GdCuO3 (Pnma)

The starting structure is a calculated one from the Open Quantum Materials Database.

Method
PBEsol: plane-wave DFT, gave the structure
HSE06: hybrid DFT, at the PBEsol geometry
MACE-MPA-0: machine-learned potential, relaxed for itself

Computing times, on virtual CPUs of a shared AMD EPYC server
Method | k-points | One run
PBEsol | 4×3×4 | 1.7 min on 1 CPU
r2SCAN | 4×3×4 | 42 s on 2 CPUs
HISS | 2×2×3 | 2.3 min on 2 CPUs
HSE06 | 2×2×3 | 1.8 min on 2 CPUs
MACE-MPA-0 | n/a | under 1 s on 1 CPU
One run is the wall time to compute the 20-atom cell from scratch, at fixed geometry with those k-points, plus any analysis of its bands, orbitals and charges, which differs between methods.

PBEsol: Without U the 4f levels lie too near the Fermi level. HSE06: An open 4f shell can settle in one of several states, which need not be the lowest. Bulk GdCuO3 was computed with parallel spins. At its relaxed geometry under PBEsol, the lower of two antiparallel starts ends within 15 meV per magnetic atom, so the true order is left open.

Structure
data_GdCuO3
_symmetry_space_group_name_H-M 'Pnma'
_symmetry_Int_Tables_number 62
_cell_length_a 6.236
_cell_length_b 6.997
_cell_length_c 5.225
_cell_angle_alpha 90
_cell_angle_beta 90
_cell_angle_gamma 90
loop_
_atom_site_label
_atom_site_fract_x
_atom_site_fract_y
_atom_site_fract_z
O1 0.0409 0.75 0.1158
O2 0.3416 0.0478 0.2093
Cu1 0 0 0
Gd1 0.1027 0.25 0.4728

Properties
Band gap (eV): PBEsol gives 0.08, HSE06 gives 1.52
Formation energy (eV/atom): PBEsol gives −2.064, MACE-MPA-0 gives −2.153
Spin moment per atom (μB): PBEsol gives 1.40, HSE06 gives 1.40
Volume per atom (Å³): PBEsol gives 11.40, MACE-MPA-0 gives 12.19
Bulk modulus (GPa): PBEsol gives 128, MACE-MPA-0 gives 105

The PBEsol gap is so narrow that the bands may be crossed or inverted. The hybrid HISS in a DFT program disagrees on the band gap, giving 2.05 eV.

Stability
At 0 K, PBEsol finds no imaginary vibration at the zone centre.